Trigonal MgHg3O4 from first principles

This crystal was derived from MgZn3O4 (P3m1; itself made from ZnO by substitution) by replacing Zn by Hg.

Method
We optimised the atoms and lattice with plane-wave PBEsol in our DFT code, keeping the symmetry. For comparison we relaxed it with the machine-learned potential MACE-MPA-0 and BLYP (VASP).

Computing times, on virtual CPUs of a shared Intel Xeon (Granite Rapids) server
Method | k-points | One run
PBEsol (our DFT code) | 8×8×2 | 50 s on 1 CPU
BLYP (VASP) | 8×8×2 | not given
r2SCAN (our DFT code) | 8×8×2 | 32 s on 1 CPU
r2SCANh (our DFT code) | 4×4×1 | 94 s on 1 CPU
MACE-MPA-0 | n/a | under 1 s on 1 CPU
One run is the wall time to compute the 8-atom cell from scratch, at fixed geometry with those k-points, plus any analysis of its bands, orbitals and charges, which differs between methods.

Structure
Trigonal, P3m1 (No. 156), with a = 3.453 Å, c = 12.199 Å
O 1c (2/3, 1/3, 0.4563), 1b (1/3, 2/3, 0.1880), 1c (2/3, 1/3, 0.9238), 1b (1/3, 2/3, 0.6591)
Mg 1b (1/3, 2/3, 0.5005)
Hg 1c (2/3, 1/3, 0.2760), 1b (1/3, 2/3, 0.0106), 1c (2/3, 1/3, 0.7463)

Mg has 4 O at 1.93 to 2.07 Å; Hg has 4 O at 2.16 to 2.26 Å.

Stability
At 0 K, PBEsol finds a vibration that is very soft or unstable.

Properties
Property | PBEsol | MACE-MPA-0 | BLYP
Formation energy (eV/atom) | −0.792 | n/a | n/a
Volume per atom (Å³) | 15.75 | 16.80 | 17.55
Highest TO phonon at Γ (cm⁻¹) | 573 | 550 | n/a

It has no band gap in PBEsol.